Tetragonal LaRh2InPb from first principles

This crystal was derived from SmRh2InBi (I4mm; itself made from SmRh2Ge2 by substitution) by replacing Sm by La, then replacing Bi by Pb.

How was it computed?
Structure relaxed by PBEsol in the program VASP. Also run on that structure: LAK (VASP). Relaxed separately: the machine-learned potential MACE-MPA-0.

Computing times, on virtual CPUs of a shared server
Method | k-points | One run
PBEsol (VASP) | 9×9×9 | 2.8 min on 1 CPU
LAK (VASP) | 9×9×9 | 6 min on 1 CPU
MACE-MPA-0 | n/a | under 1 s on 1 CPU
One run is the wall time to compute the 5-atom cell from scratch, at fixed geometry with those k-points, plus any analysis of its bands, orbitals and charges, which differs between methods.

A machine-learned potential finds that this structure, once disturbed, distorts and gains at least 57 meV per atom. The density of states is a broadened average over interpolated bands, and can be 20% or more from the value at the Fermi level itself.

What does the calculation predict?
Method | Formation energy (eV/atom) | Volume per atom (Å³) | Bulk modulus (GPa) | Density of states at E_F (states/eV per atom)
PBEsol | −0.375 | 22.28 | n/a | 0.59
MACE-MPA-0 | −0.417 | 23.64 | 79 | n/a
LAK | n/a | n/a | n/a | 0.51

It has no band gap in PBEsol.

What is known of its stability?
At 0 K, MACE-MPA-0 finds a vibration that is very soft or unstable.

Where are the atoms?
{"space_group": "I4mm (No. 107)", "abc_angstrom": [4.461, 4.461, 11.197], "angles": [90, 90, 90], "sites": [["Rh", "4b", 0, 0.5, 0.2541], ["In", "2a", 0, 0, 0.3715], ["La", "2a", 0, 0, 0.9932], ["Pb", "2a", 0, 0, 0.6272]]}